Relaxed structures: Ta2O5

The crystal structure of Ta2O5 was changed from I4/mmm to Pmmn, Pbam or P2/m. The composition was held, and the atoms and the lattice relaxed within each structure's symmetry.

Ta2O5 (I4/mmm), unstable to distortion according to a learned potential, relaxed in LDA:
{"group": "I4/mmm", "cell": {"a": 5.204, "c": 9.54}, "sites": [["O", "2a", 0, 0, 0], ["O", "8f", 0.25, 0.25, 0.25], ["Ta", "4e", 0, 0, 0.1963]]}

Ta2O5 (Pmmn), relaxed in LDA:
{"group": "Pmmn", "origin": 2, "cell": {"a": 3.81, "b": 12.919, "c": 3.837}, "sites": [["O", "2a", 0.25, 0.25, 0.9985], ["O", "4e", 0.25, 0.0997, 0.4974], ["O", "4e", 0.25, 0.5646, 0.0006], ["Ta", "4e", 0.25, 0.1038, 0.9935]]}

Ta2O5 (Pbam), relaxed in LDA:
{"group": "Pbam", "cell": {"a": 5.631, "b": 11.739, "c": 3.526}, "sites": [["O", "2b", 0, 0, 0.5], ["O", "4g", 0.2168, 0.3908, 0], ["O", "4h", 0.0765, 0.2378, 0.5], ["Ta", "4h", 0.1712, 0.8602, 0.5]]}

Ta2O5 (Cmmm), relaxed in LDA:
{"group": "Cmmm", "cell": {"a": 3.81, "b": 12.92, "c": 3.837}, "sites": [["O", "2b", 0, 0.5, 0], ["O", "4i", 0, 0.1854, 0], ["O", "4j", 0, 0.3497, 0.5], ["Ta", "4i", 0, 0.3538, 0]]}
